Relaxed structures: HfZr3O8

One point defect at a time was put into HfZr3O8: O vacancy (site 6 of 6); Zr vacancy (site 1 of 2); Zr vacancy (site 2 of 2). The perfect cell has 24 atoms. Its lattice was held, and the atoms relaxed.

A neutral O vacancy (site 6 of 6) in HfZr3O8 (Pmm2), 24-atom cell, relaxed in PBE (VASP):
23
Lattice="-3.6149 0 -5.2672 3.6149 0 -5.2672 0 -7.2269 0" pbc="T T T"
O 0.019 -5.304 -8.933
O 0.019 -1.923 -8.933
Zr 1.807 -5.409 -7.895
Zr 1.807 -1.817 -7.895
O 1.807 -3.613 -6.962
O -1.807 0 -6.911
O 1.807 0 -6.856
O -1.807 -3.613 -6.789
O -0.019 -5.411 -6.28
O -0.019 -1.816 -6.28
Zr -0.004 0 -5.301
Hf -3.552 -3.613 -5.217
Hf -0.063 -3.613 -5.217
O 1.807 -3.613 -4.272
O -1.807 0 -4.242
O 1.807 0 -4.232
O -0.019 -5.304 -3.666
O -0.019 -1.923 -3.666
Zr 1.807 -5.388 -2.64
Zr 1.807 -1.839 -2.64
O 0.019 -5.411 -1.012
O 0.019 -1.816 -1.012
Zr 0.004 0 -0.034

A neutral Zr vacancy (site 1 of 2) in HfZr3O8 (Pmm2), 24-atom cell, spin-polarized, relaxed in PBE (VASP):
{"group": "Amm2", "cell": {"a": 7.227, "b": 7.23, "c": 10.534}, "sites": [["Hf", "2b", 0.5, 0, 0.4999], ["Hf", "2b", 0.5, 0, 0.99], ["O", "4c", 0.2403, 0, 0.3516], ["O", "4c", 0.2602, 0, 0.1088], ["O", "4c", 0.2612, 0, 0.6008], ["O", "4c", 0.2779, 0, 0.8472], ["O", "4d", 0, 0.2249, 0.65], ["O", "4d", 0, 0.2397, 0.3886], ["O", "4e", 0.5, 0.2336, 0.151], ["O", "4e", 0.5, 0.2397, 0.4021], ["Zr", "2a", 0, 0, 0.508], ["Zr", "8f", 0.2443, 0.2478, 0.7503]]}

A neutral Zr vacancy (site 2 of 2) in HfZr3O8 (Pmm2), 24-atom cell, spin-polarized, relaxed in PBE (VASP):
23
Lattice="-3.6149 0 -5.2672 3.6149 0 -5.2672 0 -7.2269 0" pbc="T T T"
Zr 0.012 -7.22 -10.494
O -0.131 -5.286 -9.094
O -0.049 -1.764 -8.93
Zr -1.807 -5.537 -7.792
O -1.807 -3.6 -6.88
O 1.807 -3.595 -6.784
O -1.807 -0.12 -6.783
O 1.807 -0.09 -6.68
O -0.179 -5.466 -6.324
O 0.092 -1.832 -6.286
Hf -0.031 -3.699 -5.317
Zr -0.012 -7.22 -5.227
O 1.807 -3.538 -4.326
O -1.807 -3.41 -4.303
O -1.807 -0.1 -4.197
O 1.807 -7.145 -4.128
O 0.131 -5.286 -3.827
O 0.049 -1.764 -3.662
Zr -1.807 -1.801 -2.708
Zr 1.807 -1.839 -2.641
O 0.179 -5.466 -1.057
O -0.092 -1.832 -1.019
Hf 0.031 -3.699 -0.05
